Relaxed structures: BaCa3Pd

Films of BaCa3Pd with (100) faces were cut to different thicknesses. Each has the bulk's composition, and bare surfaces. The in-plane lattice was held at the bulk's, and all atoms relaxed.

BaCa3Pd (I4mm), relaxed in PBEsol:
{"group": "I4mm", "cell": {"a": 5.724, "c": 11.514}, "sites": [["Ba", "2a", 0, 0, 0.9979], ["Ca", "2a", 0, 0, 0.5018], ["Ca", "4b", 0, 0.5, 0.2491], ["Pd", "2a", 0, 0, 0.2606]]}

The (100) surface of BaCa3Pd (I4mm), 5.7 Å film, relaxed in r2SCAN:
10
Lattice="11.833 0 0 0 5.8051 0 0 0 15.862" pbc="T T F"
Ba 5.771 2.903 5.861
Ca 9.203 0 6.571
Pd 2.87 2.903 6.624
Ca 2.655 0 6.68
Ca 0.106 2.903 7.034
Ca 6.023 0 8.828
Pd 8.786 0 9.238
Ca 8.571 2.903 9.182
Ca 3.287 2.903 9.291
Ba 11.688 0 10.002

The (100) surface of BaCa3Pd (I4mm), 5.7 Å film, relaxed in PBEsol:
10
Lattice="11.5144 0 0 0 5.724 0 0 0 15.862" pbc="T T F"
Ba 5.658 2.862 5.923
Ca 8.947 0 6.558
Ca 2.575 0 6.679
Pd 2.809 2.862 6.657
Ca 0.062 2.862 7.046
Ca 5.82 0 8.816
Pd 8.566 0 9.205
Ca 8.332 2.862 9.183
Ca 3.19 2.862 9.304
Ba 11.415 0 9.939

The (100) surface of BaCa3Pd (I4mm), 8.6 Å film, relaxed in r2SCAN:
15
Lattice="11.833 0 0 0 5.8051 0 0 0 18.7241" pbc="T T F"
Ba 5.855 2.903 6.146
Ca 0.08 2.903 6.39
Ca 2.821 0 6.507
Ca 9.016 0 6.594
Pd 2.858 2.903 6.59
Ca 5.911 0 9.362
Pd 8.721 0 9.362
Ba 11.818 0 9.362
Ca 3.055 2.903 9.362
Ca 8.803 2.903 9.362
Ca 9.016 0 12.13
Pd 2.858 2.903 12.135
Ca 2.821 0 12.217
Ca 0.08 2.903 12.334
Ba 5.855 2.903 12.578

The (100) surface of BaCa3Pd (I4mm), 8.6 Å film, relaxed in PBEsol:
15
Lattice="11.5144 0 0 0 5.724 0 0 0 18.7241" pbc="T T F"
Ba 5.735 2.862 6.265
Ca 2.758 0 6.507
Ca 0.04 2.862 6.458
Ca 8.762 0 6.62
Pd 2.798 2.862 6.603
Ba 0.017 0 9.362
Ca 5.697 0 9.362
Pd 8.482 0 9.362
Ca 2.937 2.862 9.362
Ca 8.592 2.862 9.362
Ca 8.762 0 12.104
Pd 2.798 2.862 12.121
Ca 2.758 0 12.217
Ca 0.04 2.862 12.266
Ba 5.735 2.862 12.459

The (100) surface of BaCa3Pd (I4mm), 11.4 Å film, relaxed in r2SCAN:
20
Lattice="11.833 0 0 0 5.8051 0 0 0 21.5861" pbc="T T F"
Ba 5.834 2.903 6.018
Ca 2.77 0 6.453
Ca 0.123 2.903 6.495
Pd 2.894 2.903 6.514
Ca 9.057 0 6.626
Ca 5.905 0 9.083
Ca 2.985 2.903 9.299
Ca 8.855 2.903 9.252
Pd 8.71 0 9.403
Ba 11.827 0 9.52
Ba 5.911 2.903 12.066
Pd 2.794 2.903 12.183
Ca 2.939 0 12.334
Ca 8.902 0 12.287
Ca 11.821 2.903 12.503
Ca 3.141 2.903 14.96
Ca 6.04 0 15.091
Pd 8.81 0 15.072
Ca 8.687 2.903 15.133
Ba 11.75 0 15.568

The (100) surface of BaCa3Pd (I4mm), 11.4 Å film, relaxed in PBEsol:
20
Lattice="11.5144 0 0 0 5.724 0 0 0 21.5861" pbc="T T F"
Ba 5.721 2.862 6.125
Ca 2.697 0 6.501
Ca 0.082 2.862 6.598
Pd 2.835 2.862 6.564
Ca 8.805 0 6.658
Ca 5.701 0 9.133
Ca 2.895 2.862 9.326
Ca 8.618 2.862 9.274
Pd 8.487 0 9.404
Ba 0.018 0 9.528
Ba 5.775 2.862 12.058
Pd 2.73 2.862 12.182
Ca 2.861 0 12.312
Ca 8.652 0 12.26
Ca 11.459 2.862 12.453
Ca 3.047 2.862 14.928
Ca 5.84 0 14.988
Pd 8.593 0 15.022
Ca 8.454 2.862 15.085
Ba 11.478 0 15.461
